Relaxed structures: Ca3SiO5

Biaxial strain was applied to Ca3SiO5 in the (10-10) plane. Positive strain is tensile. The atoms and the rest of the lattice relaxed, so that the only stress is the imposed one.

Ca3SiO5 (R3m), relaxed in PBEsol:
{"group": "R3m", "cell": {"a": 7.091, "c": 25.057}, "sites": [["Ca", "9b", 0.0328, 0.5164, 0.7785], ["Ca", "9b", 0.167, 0.3341, 0.8895], ["Ca", "9b", 0.1831, 0.3662, 0.6664], ["O", "3a", 0, 0, 0.0548], ["O", "3a", 0, 0, 0.1702], ["O", "3a", 0, 0, 0.4073], ["O", "3a", 0, 0, 0.6281], ["O", "3a", 0, 0, 0.8409], ["O", "3a", 0, 0, 0.9409], ["O", "9b", 0.0804, 0.5402, 0.4221], ["O", "9b", 0.2073, 0.4146, 0.2063], ["O", "9b", 0.2085, 0.4169, 0.9844], ["Si", "3a", 0, 0, 0.3409], ["Si", "3a", 0, 0, 0.5619], ["Si", "3a", 0, 0, 0.7759]]}

Ca3SiO5 (R3m), -1.2% biaxial strain in the (10-10) plane, relaxed in PBEsol:
{"group": "Cm", "cell": {"a": 12.395, "b": 7.006, "c": 9.235, "beta": 116.68}, "sites": [["Ca", "2a", 0.1514, 0, 0.0004], ["Ca", "2a", 0.2373, 0.5, 0.6659], ["Ca", "2a", 0.4443, 0.5, 0.3322], ["Ca", "4b", 0.1945, 0.2513, 0.332], ["Ca", "4b", 0.4273, 0.2738, 0.0024], ["Ca", "4b", 0.4618, 0.2735, 0.6646], ["O", "2a", 0.0585, 0, 0.177], ["O", "2a", 0.0854, 0.5, 0.3812], ["O", "2a", 0.0915, 0.5, 0.7756], ["O", "2a", 0.1166, 0, 0.7311], ["O", "2a", 0.1593, 0, 0.4764], ["O", "2a", 0.3072, 0.5, 0.0442], ["O", "2a", 0.3273, 0.5, 0.4882], ["O", "2a", 0.3713, 0, 0.1136], ["O", "2a", 0.4466, 0.5, 0.8355], ["O", "4b", 0.1214, 0.3122, 0.0478], ["O", "4b", 0.3074, 0.1905, 0.7355], ["O", "4b", 0.3973, 0.1901, 0.3816], ["Si", "2a", 0.1604, 0.5, 0.9768], ["Si", "2a", 0.2232, 0, 0.6729], ["Si", "2a", 0.438, 0, 0.3143]]}

Ca3SiO5 (R3m), -1.2% biaxial strain in the (10-10) plane, relaxed in r2SCAN:
{"group": "Cm", "cell": {"a": 12.441, "b": 7.033, "c": 9.266, "beta": 116.67}, "sites": [["Ca", "2a", 0.1516, 0, 0.0003], ["Ca", "2a", 0.2372, 0.5, 0.6664], ["Ca", "2a", 0.4447, 0.5, 0.3328], ["Ca", "4b", 0.1946, 0.2513, 0.3321], ["Ca", "4b", 0.4272, 0.2735, 0.0025], ["Ca", "4b", 0.462, 0.2732, 0.6649], ["O", "2a", 0.0586, 0, 0.1777], ["O", "2a", 0.0841, 0.5, 0.3803], ["O", "2a", 0.0918, 0.5, 0.7766], ["O", "2a", 0.1173, 0, 0.7304], ["O", "2a", 0.1604, 0, 0.4783], ["O", "2a", 0.3057, 0.5, 0.0428], ["O", "2a", 0.3272, 0.5, 0.4878], ["O", "2a", 0.3717, 0, 0.1152], ["O", "2a", 0.4466, 0.5, 0.8357], ["O", "4b", 0.1214, 0.3135, 0.0463], ["O", "4b", 0.3067, 0.1889, 0.7356], ["O", "4b", 0.3978, 0.1885, 0.3811], ["Si", "2a", 0.1602, 0.5, 0.9764], ["Si", "2a", 0.2233, 0, 0.6732], ["Si", "2a", 0.4381, 0, 0.3145]]}

Ca3SiO5 (R3m), -2.4% biaxial strain in the (10-10) plane, relaxed in PBEsol:
{"group": "Cm", "cell": {"a": 12.509, "b": 6.921, "c": 9.171, "beta": 117.27}, "sites": [["Ca", "2a", 0.1524, 0, 0.9999], ["Ca", "2a", 0.2365, 0.5, 0.6671], ["Ca", "2a", 0.4456, 0.5, 0.3334], ["Ca", "4b", 0.1949, 0.2518, 0.3325], ["Ca", "4b", 0.4295, 0.2727, 0.0041], ["Ca", "4b", 0.4604, 0.2724, 0.6649], ["O", "2a", 0.0582, 0, 0.177], ["O", "2a", 0.0841, 0.5, 0.3803], ["O", "2a", 0.0908, 0.5, 0.7729], ["O", "2a", 0.1149, 0, 0.7283], ["O", "2a", 0.1593, 0, 0.4756], ["O", "2a", 0.3074, 0.5, 0.0419], ["O", "2a", 0.3251, 0.5, 0.4876], ["O", "2a", 0.3702, 0, 0.1113], ["O", "2a", 0.4479, 0.5, 0.8357], ["O", "4b", 0.1228, 0.3117, 0.0482], ["O", "4b", 0.307, 0.1913, 0.7374], ["O", "4b", 0.3972, 0.1912, 0.3819], ["Si", "2a", 0.1617, 0.5, 0.9761], ["Si", "2a", 0.2222, 0, 0.6738], ["Si", "2a", 0.4378, 0, 0.3141]]}

Ca3SiO5 (R3m), -2.4% biaxial strain in the (10-10) plane, relaxed in r2SCAN:
{"group": "Cm", "cell": {"a": 12.554, "b": 6.948, "c": 9.2, "beta": 117.24}, "sites": [["Ca", "2a", 0.1525, 0, 0.9995], ["Ca", "2a", 0.2364, 0.5, 0.6675], ["Ca", "2a", 0.4463, 0.5, 0.3344], ["Ca", "4b", 0.195, 0.2518, 0.3323], ["Ca", "4b", 0.4293, 0.2725, 0.0044], ["Ca", "4b", 0.4604, 0.272, 0.6652], ["O", "2a", 0.0583, 0, 0.1777], ["O", "2a", 0.0829, 0.5, 0.3793], ["O", "2a", 0.0911, 0.5, 0.774], ["O", "2a", 0.1154, 0, 0.7271], ["O", "2a", 0.161, 0, 0.4775], ["O", "2a", 0.3059, 0.5, 0.0408], ["O", "2a", 0.3251, 0.5, 0.4872], ["O", "2a", 0.3705, 0, 0.1129], ["O", "2a", 0.4478, 0.5, 0.8359], ["O", "4b", 0.1227, 0.313, 0.0467], ["O", "4b", 0.3063, 0.1898, 0.7377], ["O", "4b", 0.3978, 0.1896, 0.3815], ["Si", "2a", 0.1615, 0.5, 0.9758], ["Si", "2a", 0.2224, 0, 0.674], ["Si", "2a", 0.4379, 0, 0.3142]]}

Ca3SiO5 (R3m), -3.6% biaxial strain in the (10-10) plane, relaxed in PBEsol:
{"group": "Cm", "cell": {"a": 12.628, "b": 6.836, "c": 9.109, "beta": 117.88}, "sites": [["Ca", "2a", 0.1535, 0, 0.9991], ["Ca", "2a", 0.2354, 0.5, 0.668], ["Ca", "2a", 0.4475, 0.5, 0.3352], ["Ca", "4b", 0.1954, 0.2521, 0.3329], ["Ca", "4b", 0.4316, 0.2717, 0.006], ["Ca", "4b", 0.4589, 0.2711, 0.6654], ["O", "2a", 0.0581, 0, 0.1772], ["O", "2a", 0.0826, 0.5, 0.3786], ["O", "2a", 0.0904, 0.5, 0.7701], ["O", "2a", 0.113, 0, 0.725], ["O", "2a", 0.1598, 0, 0.475], ["O", "2a", 0.3077, 0.5, 0.0403], ["O", "2a", 0.3231, 0.5, 0.4875], ["O", "2a", 0.3685, 0, 0.1086], ["O", "2a", 0.4491, 0.5, 0.8362], ["O", "4b", 0.1239, 0.3113, 0.0483], ["O", "4b", 0.3066, 0.1921, 0.7394], ["O", "4b", 0.397, 0.1922, 0.3821], ["Si", "2a", 0.1631, 0.5, 0.9755], ["Si", "2a", 0.2214, 0, 0.6749], ["Si", "2a", 0.4374, 0, 0.3136]]}

Ca3SiO5 (R3m), -3.6% biaxial strain in the (10-10) plane, relaxed in r2SCAN:
{"group": "Cm", "cell": {"a": 12.67, "b": 6.863, "c": 9.134, "beta": 117.81}, "sites": [["Ca", "2a", 0.1529, 0, 0.9976], ["Ca", "2a", 0.2351, 0.5, 0.668], ["Ca", "2a", 0.4496, 0.5, 0.3379], ["Ca", "4b", 0.1959, 0.2523, 0.3318], ["Ca", "4b", 0.4312, 0.2716, 0.0069], ["Ca", "4b", 0.4585, 0.2704, 0.6658], ["O", "2a", 0.0582, 0, 0.1781], ["O", "2a", 0.0813, 0.5, 0.3763], ["O", "2a", 0.0909, 0.5, 0.7711], ["O", "2a", 0.1123, 0, 0.7213], ["O", "2a", 0.1636, 0, 0.4771], ["O", "2a", 0.3063, 0.5, 0.0403], ["O", "2a", 0.323, 0.5, 0.4872], ["O", "2a", 0.3681, 0, 0.1102], ["O", "2a", 0.4488, 0.5, 0.8365], ["O", "4b", 0.1234, 0.3124, 0.0461], ["O", "4b", 0.3056, 0.1908, 0.741], ["O", "4b", 0.3983, 0.1908, 0.3822], ["Si", "2a", 0.1628, 0.5, 0.975], ["Si", "2a", 0.2217, 0, 0.675], ["Si", "2a", 0.4375, 0, 0.3137]]}

Ca3SiO5 (R3m), -3.6% biaxial strain in the (10-10) plane, other dimensions held, relaxed in PBEsol:
{"group": "Cm", "cell": {"a": 12.282, "b": 6.836, "c": 9.033, "beta": 116.95}, "sites": [["Ca", "2a", 0.152, 0, 0.9987], ["Ca", "2a", 0.2355, 0.5, 0.6655], ["Ca", "2a", 0.4481, 0.5, 0.3367], ["Ca", "4b", 0.1958, 0.2518, 0.3311], ["Ca", "4b", 0.4288, 0.2721, 0.006], ["Ca", "4b", 0.4601, 0.2707, 0.6653], ["O", "2a", 0.0589, 0, 0.1778], ["O", "2a", 0.085, 0.5, 0.3774], ["O", "2a", 0.0913, 0.5, 0.7706], ["O", "2a", 0.112, 0, 0.7255], ["O", "2a", 0.1624, 0, 0.475], ["O", "2a", 0.3088, 0.5, 0.0463], ["O", "2a", 0.3258, 0.5, 0.4876], ["O", "2a", 0.3675, 0, 0.1086], ["O", "2a", 0.4468, 0.5, 0.8361], ["O", "4b", 0.1211, 0.3106, 0.0471], ["O", "4b", 0.3075, 0.1926, 0.7399], ["O", "4b", 0.3977, 0.1923, 0.3828], ["Si", "2a", 0.1614, 0.5, 0.9756], ["Si", "2a", 0.2227, 0, 0.6743], ["Si", "2a", 0.4376, 0, 0.3131]]}
